Crystal record: Ir2Ag3PtNi2Al8 (Amm2)

Ir2Ag3PtNi2Al8 was derived from IrPt2NiAl4 (I4mm; itself made from NiAl by substitution) by replacing 75% of the Pt by Ag in an ordered pattern.

How was it computed?
Structure relaxed by r2SCAN in the program VASP. Relaxed separately: the machine-learned potential PET-OMat-S.

Computing times, on virtual CPUs of a shared Intel Xeon server
Method | k-points | One run
r2SCAN (VASP) | 6×6×6 | not given
r2SCAN (GPAW) | 6×6×6 | 8.3 min on 8 CPUs
SCAN+rVV10 (VASP) | 6×6×6 | not given
PET-OMat-S | n/a | under 1 s on 1 CPU
One run is the wall time to compute the 16-atom cell from scratch, at fixed geometry with those k-points, plus any analysis of its bands, orbitals and charges, which differs between methods.

The properties listed below are for a state with no moment on Ni. The density of states is a broadened average over interpolated bands, and can be 20% or more from the value at the Fermi level itself.

What does the calculation predict?
Property | r2SCAN | PET-OMat-S
Formation energy (eV/atom) | −0.532 | −0.495
Volume per atom (Å³) | 14.07 | 14.39
Bulk modulus (GPa) | n/a | 148
Density of states within 0.4 eV of E_F (states/eV per atom) | 0.29 | n/a

It has no band gap in r2SCAN.

What is known of its stability?
At 0 K, PET-OMat-S finds no imaginary vibration at the zone centre. Its r2SCAN energy of mixing from IrPt2NiAl4 and IrAg2NiAl4 in the I4mm structure is −11 meV/atom.

Where are the atoms?
The crystal is orthorhombic (Amm2). Its primitive cell in POSCAR format:
Ir2Ag3PtNi2Al8
1.0
-4.2691 4.2691 0
-4.2808 -4.2808 0
2.1404 2.1404 6.1588
Al Ni Ir Ag Pt
8 2 2 3 1
Direct
0.7598 0.8619 0.2437
0.2402 0.3818 0.2437
0.7598 0.3818 0.2437
0.2402 0.8619 0.2437
0.7365 0.6159 0.7579
0.2635 0.142 0.7579
0.7365 0.142 0.7579
0.2635 0.6159 0.7579
0 0.4917 0.9834
0.5 0.9933 0.9866
0 0.2553 0.5106
0.5 0.7578 0.5156
0 0 0
0.5 0.2274 0.4547
0 0.76 0.5199
0.5 0.5113 0.0227